Relaxed structures: RuPtNi2Si8

One point defect at a time was put into RuPtNi2Si8: Ni-on-Si antisite (next to 3 Ni, 1 Ru and 6 Si); Ni vacancy. The perfect cell has 36 atoms. Its lattice was held, and the atoms relaxed.

RuPtNi2Si8 (P-1), relaxed in r2SCAN:
{"group": "P-1", "cell": {"a": 3.905, "b": 6.785, "c": 6.818, "alpha": 80.4, "beta": 73.36, "gamma": 90.0}, "sites": [["Ni", "2i", 0.251, 0.7532, 0.4983], ["Pt", "1a", 0, 0, 0], ["Ru", "1e", 0.5, 0.5, 0], ["Si", "2i", 0.0688, 0.6826, 0.8616], ["Si", "2i", 0.1926, 0.0638, 0.615], ["Si", "2i", 0.3099, 0.4367, 0.3797], ["Si", "2i", 0.4316, 0.803, 0.1378]]}

RuPtNi2Si8 (P-1), relaxed in PBEsol:
{"group": "P-1", "cell": {"a": 3.902, "b": 6.781, "c": 6.817, "alpha": 80.42, "beta": 73.37, "gamma": 90.0}, "sites": [["Ni", "2i", 0.2508, 0.753, 0.4984], ["Pt", "1a", 0, 0, 0], ["Ru", "1e", 0.5, 0.5, 0], ["Si", "2i", 0.0688, 0.6826, 0.8618], ["Si", "2i", 0.1927, 0.0639, 0.6148], ["Si", "2i", 0.3098, 0.4368, 0.38], ["Si", "2i", 0.4316, 0.803, 0.1376]]}

A neutral Ni-on-Si antisite (next to 3 Ni, 1 Ru and 6 Si) in RuPtNi2Si8 (P-1), 36-atom cell, relaxed in r2SCAN:
36
Lattice="-1.1835 -3.9054 6.6809 6.5327 5.8581 0.0025 -6.5327 5.8581 -0.0025" pbc="T T T"
Pt -0.103 3.937 0.088
Pt 6.491 5.802 0.06
Si 2.359 3.955 0.443
Si 2.468 7.74 0.362
Si -4.029 5.822 0.584
Si 0.648 1.935 1.301
Si 0.706 5.917 1.304
Si 0.654 9.716 1.325
Ni 2.898 2.044 1.536
Ni -3.593 3.737 1.569
Ni 3.003 5.835 1.683
Si -1.448 7.749 1.974
Si -1.256 -0.083 2.207
Si -1.365 4.119 2.286
Si -2.995 1.936 2.935
Si 3.54 3.851 2.89
Ni -3.055 5.771 2.92
Ru -0.602 1.972 3.329
Ru -0.416 6.164 3.388
Ru -0.563 9.555 3.368
Si 1.883 1.849 3.663
Si -4.604 3.98 3.712
Si 1.914 5.909 3.787
Si 0.145 3.999 4.433
Si -0.001 -0.057 4.548
Si -6.258 2.025 4.822
Ni 2.406 3.868 4.952
Ni 2.237 0.03 5.12
Ni -4.049 1.977 5.112
Si -2.003 5.865 5.184
Si -1.85 -1.967 5.405
Si -1.81 1.946 5.364
Si -3.659 -0.056 6.227
Si -3.618 3.954 6.227
Si 2.893 1.945 6.256
Pt -1.149 3.946 6.551

A neutral Ni-on-Si antisite (next to 3 Ni, 1 Ru and 6 Si) in RuPtNi2Si8 (P-1), 36-atom cell, relaxed in PBEsol:
36
Lattice="-1.1816 -3.9019 6.6777 6.5323 5.8529 0.0043 -6.5323 5.8529 -0.0043" pbc="T T T"
Pt -0.106 3.934 0.074
Si 2.426 7.743 0.374
Si 2.367 3.942 0.456
Si -3.997 5.842 0.573
Si 0.662 1.933 1.282
Si 0.699 5.886 1.327
Si 0.639 9.714 1.309
Ni 2.925 2.052 1.592
Ni -3.612 3.753 1.567
Ni 3 5.854 1.652
Si -1.253 -0.01 2.095
Si -1.402 7.713 2.141
Si -1.421 4.053 2.235
Si -3.002 1.94 2.915
Si 3.54 3.89 2.909
Ni -3.041 5.802 2.914
Ru -0.598 1.975 3.306
Ru -0.594 9.732 3.344
Ru -0.397 5.926 3.415
Si 1.885 1.844 3.69
Si -4.625 4.02 3.702
Si 1.93 5.86 3.785
Si 0.159 3.887 4.546
Si 0.03 0.01 4.575
Si 0.224 7.88 4.602
Ni 2.422 3.845 5.006
Ni 2.265 0.032 5.14
Ni -4.092 1.988 5.051
Si -1.986 5.836 5.212
Si -1.832 1.949 5.342
Si -1.832 -1.956 5.391
Si -3.67 -0.024 6.224
Si 2.953 1.939 6.267
Si -3.656 3.934 6.251
Pt -1.231 3.904 6.64
Pt -1.108 7.748 6.64

A neutral Ni vacancy in RuPtNi2Si8 (P-1), 36-atom cell, relaxed in r2SCAN:
35
Lattice="-1.1835 -3.9054 6.6809 6.5327 5.8581 0.0025 -6.5327 5.8581 -0.0025" pbc="T T T"
Pt -0.145 3.854 0.053
Si 2.386 3.996 0.511
Si -4.003 5.916 0.465
Si 2.439 7.782 0.612
Si 0.68 1.907 1.293
Si 0.888 5.821 1.272
Si 0.67 9.811 1.265
Ni 2.974 2.067 1.725
Si -1.444 -0.001 1.754
Ni -3.577 3.996 1.75
Si -1.231 7.904 2.116
Si -1.284 3.795 2.211
Si -3.058 1.96 2.897
Si 3.417 4.009 3.039
Si -2.936 5.926 2.954
Ru -0.7 -1.659 3.252
Ru -0.658 1.646 3.279
Ru -0.488 5.841 3.256
Si 1.773 1.903 3.782
Si -4.762 3.968 3.777
Si 1.864 5.775 3.825
Si 0.089 7.943 4.341
Si 0.036 3.775 4.477
Si 0.16 -0.022 4.762
Ni -4.17 1.981 4.969
Ni -4.105 5.847 5.118
Ni 2.3 3.776 5.188
Si -1.885 -1.974 5.33
Si -1.769 5.84 5.314
Si -1.866 1.915 5.366
Si -3.734 0.002 6.287
Si 2.991 1.912 6.281
Si -3.589 3.88 6.282
Pt -7.508 1.959 6.49
Pt -1.146 3.874 6.649

A neutral Ni vacancy in RuPtNi2Si8 (P-1), 36-atom cell, relaxed in PBEsol:
35
Lattice="-1.1816 -3.9019 6.6777 6.5323 5.8529 0.0043 -6.5323 5.8529 -0.0043" pbc="T T T"
Pt -0.11 3.881 0.079
Si 2.424 3.992 0.525
Si -4.02 5.889 0.465
Si 2.448 7.757 0.58
Si 0.681 1.91 1.302
Si 0.92 5.839 1.29
Si 0.668 9.8 1.267
Ni 2.98 2.035 1.719
Ni -3.577 3.947 1.746
Si 5.017 5.855 1.781
Si -1.226 7.899 2.115
Si -1.286 3.787 2.216
Si -3.069 1.914 2.906
Si -2.935 5.895 2.947
Si 3.427 3.996 3.003
Ru -0.692 -1.655 3.255
Ru -0.661 1.644 3.281
Ru -0.489 5.84 3.254
Si 1.776 1.899 3.771
Si -4.761 3.962 3.775
Si 1.873 5.796 3.794
Si 0.079 7.933 4.359
Si 0.042 3.775 4.474
Si 0.159 -0.018 4.765
Ni -4.179 1.981 4.981
Ni -4.1 5.845 5.106
Ni 2.312 3.802 5.151
Si -1.876 -1.943 5.333
Si -1.764 5.841 5.308
Si -1.869 1.918 5.363
Si -3.711 0.004 6.286
Si 2.974 1.926 6.262
Si -3.593 3.878 6.278
Pt -7.542 1.968 6.505
Pt -1.145 3.876 6.643
